Computed properties of LaYScTl9 (P3m1)

This crystal was modelled from La2ScIn9 (P-3m1; itself made from LaIn3 by substitution) by replacing In by Tl, then replacing 50% of the La by Y in an ordered pattern.

How was it computed?
The geometry is from PBEsol (VASP, 450 eV cutoff) under symmetry constraints. Single-point runs followed with LAK (VASP). Values from the machine-learned potential MACE-MPA-0 follow a separate relaxation.

Computing times, on virtual CPUs of a shared server
Method | k-points | One run
PBEsol (VASP) | 5×5×4 | 2.5 min on 4 CPUs
LAK (VASP) | 5×5×4 | 6 min on 6 CPUs
MACE-MPA-0 | n/a | under 1 s on 1 CPU
One run is the wall time to compute the 12-atom cell from scratch, at fixed geometry with those k-points, plus any analysis of its bands, orbitals and charges, which differs between methods.

The density of states is a broadened average over interpolated bands, and can be 20% or more from the value at the Fermi level itself.

Where are the atoms?
{"space_group": "P3m1 (No. 156)", "abc_angstrom": [6.674, 6.674, 8.02], "angles": [90, 90, 120], "sites": [["Sc", "1a", 0, 0, 0.4899], ["Tl", "3d", 0.1622, 0.3244, 0.8237], ["Tl", "3d", 0.5026, 0.0052, 0.5046], ["Tl", "3d", 0.3296, 0.1648, 0.1722], ["Y", "1c", 0.6667, 0.3333, 0.8471], ["La", "1b", 0.3333, 0.6667, 0.1618]]}

What does the calculation predict?
Method | Formation energy (eV/atom) | Volume per atom (Å³) | Bulk modulus (GPa) | Density of states within 0.4 eV of E_F (states/eV per atom)
PBEsol | −0.285 | 25.78 | n/a | 0.54
MACE-MPA-0 | −0.235 | 27.43 | 45 | n/a
LAK | n/a | n/a | n/a | 0.49

It has no band gap in PBEsol.

What is known of its stability?
At 0 K, MACE-MPA-0 finds no imaginary vibration in a supercell of 48 atoms.